Computed properties of La2Rh4CuNiB2 (I4/mmm)

This crystal was built from LaRh2NiB (P4/mmm) by replacing 50% of the Ni by Pd in an ordered pattern, then replacing Pd by Cu.

Method
We optimised the atoms and lattice with plane-wave r2SCAN in our DFT code, keeping the symmetry. For comparison we relaxed it with PBEsol (our DFT code) and the machine-learned potential SevenNet-l3i5.

Computing times, on virtual CPUs of a shared AMD EPYC server
Method | k-points | One run
r2SCAN (our DFT code) | 8×8×8 | 65 s on 1 CPU
PBEsol (our DFT code) | 8×8×8 | 39 s on 1 CPU
v2-sregTM (VASP) | 8×8×8 | not given
r2SCAN (our DFT code, second run) | 8×8×8 | 46 s on 1 CPU
SevenNet-l3i5 | n/a | under 1 s on 1 CPU
PBEsol+DMFT (w2dynamics) | 8×8×8 | not given
One run is the wall time to compute the 10-atom cell from scratch, at fixed geometry with those k-points, plus any analysis of its bands, orbitals and charges, which differs between methods. DMFT's k-points and times are for primitive cells, which can have fewer atoms, and one run covers its bands and all the iterations of its loop.

The properties listed below are for a state with no moment on Ni. The density of states is a broadened average over interpolated bands, and can be 20% or more from the value at the Fermi level itself.

Properties
Property | r2SCAN | PBEsol | SevenNet-l3i5
Formation energy (eV/atom) | −0.544 | −0.511 | −0.560
Volume per atom (Å³) | 15.13 | 14.76 | 15.33
Bulk modulus (GPa) | n/a | n/a | 144
Density of states at E_F (states/eV per atom) | 0.47 | 0.47 | n/a
Highest phonon at Γ (cm⁻¹) | 582 | 610 | 562

It has no band gap in r2SCAN. Dynamical mean-field theory (PBEsol+DMFT in w2dynamics; U = 8.5 eV and J = 0.93 eV on Ni d; U = 4.5 eV and J = 0.67 eV on Rh d; no 4f states) describes the paramagnet at 600 K. Such results depend on U and J. The paramagnet is a Fermi liquid. It has a mass enhancement of 1.1 and no large unscreened d moment.

Stability
At 0 K, r2SCAN finds it unstable, with imaginary vibration at the zone centre (down to 29i cm⁻¹).

Structure
The crystal is tetragonal (I4/mmm). Its primitive cell in extended XYZ format, in Å:
10
Lattice="4.1435 3.021 3.021 4.1435 -3.021 3.021 4.1435 3.021 -3.021" pbc="T T T"
B 6.26 3.021 0
B 6.17 0 3.021
Cu 4.143 3.021 0
Ni 4.143 0 3.021
Rh 2.072 -1.51 1.51
Rh 2.072 1.51 -1.51
Rh 2.072 1.51 1.51
Rh 6.215 1.51 1.51
La 0 0 0
La 4.143 0 0